Relaxed structures: AgCl

Superlattices of AgCl and NaCl were built with (001) interfaces. Each has n planes of Ag and then n of Na, and n was varied. Each stands free: its atoms and lattice relaxed, so the two kinds of layer share one in-plane lattice. The two pure crystals are given unstrained, in the same structure.

NaAgCl2 (P4/mmm), 1 + 1 superlattice, relaxed in r2SCAN (VASP):
{"group": "P4/mmm", "cell": {"a": 3.931, "c": 5.547}, "sites": [["Ag", "1d", 0.5, 0.5, 0.5], ["Cl", "1b", 0, 0, 0.5], ["Cl", "1c", 0.5, 0.5, 0], ["Na", "1a", 0, 0, 0]]}

NaAgCl2 (P4/mmm), 1 + 1 superlattice, relaxed in r2SCAN+D3(BJ) (GPAW):
{"group": "P4/mmm", "cell": {"a": 3.906, "c": 5.516}, "sites": [["Ag", "1d", 0.5, 0.5, 0.5], ["Cl", "1b", 0, 0, 0.5], ["Cl", "1c", 0.5, 0.5, 0], ["Na", "1a", 0, 0, 0]]}

NaAgCl2 (P4/nmm), 2 + 2 superlattice, relaxed in r2SCAN (VASP):
{"group": "P4/nmm", "origin": 2, "cell": {"a": 3.929, "c": 11.143}, "sites": [["Ag", "2c", 0.25, 0.25, 0.8739], ["Cl", "2c", 0.25, 0.25, 0.1228], ["Cl", "2c", 0.25, 0.25, 0.6248], ["Na", "2c", 0.25, 0.25, 0.3718]]}

NaAgCl2 (P4/nmm), 2 + 2 superlattice, relaxed in PBEsol (VASP):
{"group": "P4/nmm", "origin": 2, "cell": {"a": 3.901, "c": 10.993}, "sites": [["Ag", "2c", 0.25, 0.25, 0.8729], ["Cl", "2c", 0.25, 0.25, 0.1181], ["Cl", "2c", 0.25, 0.25, 0.6274], ["Na", "2c", 0.25, 0.25, 0.3687]]}

NaAgCl2 (P4/mmm), 3 + 3 superlattice, relaxed in r2SCAN (VASP):
{"group": "P4/mmm", "cell": {"a": 3.93, "c": 16.695}, "sites": [["Ag", "1a", 0, 0, 0], ["Ag", "2h", 0.5, 0.5, 0.1656], ["Cl", "1b", 0, 0, 0.5], ["Cl", "1c", 0.5, 0.5, 0], ["Cl", "2g", 0, 0, 0.1651], ["Cl", "2h", 0.5, 0.5, 0.3323], ["Na", "1d", 0.5, 0.5, 0.5], ["Na", "2g", 0, 0, 0.3313]]}

NaAgCl2 (P4/mmm), 3 + 3 superlattice, relaxed in PBEsol (VASP):
{"group": "P4/mmm", "cell": {"a": 3.903, "c": 16.487}, "sites": [["Ag", "1a", 0, 0, 0], ["Ag", "2h", 0.5, 0.5, 0.164], ["Cl", "1b", 0, 0, 0.5], ["Cl", "1c", 0.5, 0.5, 0], ["Cl", "2g", 0, 0, 0.1613], ["Cl", "2h", 0.5, 0.5, 0.3289], ["Na", "1d", 0.5, 0.5, 0.5], ["Na", "2g", 0, 0, 0.3284]]}

NaAgCl2 (P4/nmm), 4 + 4 superlattice, relaxed in r2SCAN (VASP):
{"group": "P4/nmm", "origin": 2, "cell": {"a": 3.931, "c": 22.242}, "sites": [["Ag", "2c", 0.25, 0.25, 0.0616], ["Ag", "2c", 0.25, 0.25, 0.8133], ["Cl", "2c", 0.25, 0.25, 0.186], ["Cl", "2c", 0.25, 0.25, 0.4371], ["Cl", "2c", 0.25, 0.25, 0.6883], ["Cl", "2c", 0.25, 0.25, 0.9376], ["Na", "2c", 0.25, 0.25, 0.311], ["Na", "2c", 0.25, 0.25, 0.5627]]}

NaAgCl2 (P4/nmm), 4 + 4 superlattice, relaxed in PBEsol (VASP):
{"group": "P4/nmm", "origin": 2, "cell": {"a": 3.905, "c": 21.97}, "sites": [["Ag", "2c", 0.25, 0.25, 0.0596], ["Ag", "2c", 0.25, 0.25, 0.8155], ["Cl", "2c", 0.25, 0.25, 0.1814], ["Cl", "2c", 0.25, 0.25, 0.4357], ["Cl", "2c", 0.25, 0.25, 0.6923], ["Cl", "2c", 0.25, 0.25, 0.9382], ["Na", "2c", 0.25, 0.25, 0.3068], ["Na", "2c", 0.25, 0.25, 0.5638]]}

NaCl (Fm-3m), relaxed in r2SCAN+D3(BJ) (GPAW):
{"group": "Fm-3m", "cell": {"a": 5.553}, "sites": [["Cl", "4b", 0, 0, 0.5], ["Na", "4a", 0, 0, 0]]}
